Relaxed structures: Ta5MoSi8

In Ta5MoSi8, every Mo atom was replaced by Ti or W. Each began in the structure of Ta5MoSi8, and the atoms and the lattice relaxed within its symmetry.

Ta5TiSi8 (Amm2), relaxed in PBEsol (VASP):
{"group": "Amm2", "cell": {"a": 4.669, "b": 4.669, "c": 19.129}, "sites": [["Si", "2a", 0, 0, 0.1416], ["Si", "2a", 0, 0, 0.4297], ["Si", "2a", 0, 0, 0.571], ["Si", "2a", 0, 0, 0.8583], ["Si", "2b", 0.5, 0, 0.0706], ["Si", "2b", 0.5, 0, 0.3583], ["Si", "2b", 0.5, 0, 0.6422], ["Si", "2b", 0.5, 0, 0.9279], ["Ta", "2a", 0, 0, 0.2898], ["Ta", "2a", 0, 0, 0.7115], ["Ta", "2a", 0, 0, 0.9997], ["Ta", "2b", 0.5, 0, 0.2115], ["Ta", "2b", 0.5, 0, 0.5], ["Ti", "2b", 0.5, 0, 0.7878]]}

Ta5WSi8 (Amm2), relaxed in PBEsol (VASP):
{"group": "Amm2", "cell": {"a": 4.633, "b": 4.632, "c": 19.239}, "sites": [["Si", "2a", 0, 0, 0.1418], ["Si", "2a", 0, 0, 0.4298], ["Si", "2a", 0, 0, 0.5709], ["Si", "2a", 0, 0, 0.8588], ["Si", "2b", 0.5, 0, 0.0711], ["Si", "2b", 0.5, 0, 0.3594], ["Si", "2b", 0.5, 0, 0.6418], ["Si", "2b", 0.5, 0, 0.9297], ["Ta", "2a", 0, 0, 0.0004], ["Ta", "2a", 0, 0, 0.289], ["Ta", "2a", 0, 0, 0.7089], ["Ta", "2b", 0.5, 0, 0.5008], ["Ta", "2b", 0.5, 0, 0.7891], ["W", "2b", 0.5, 0, 0.2084]]}
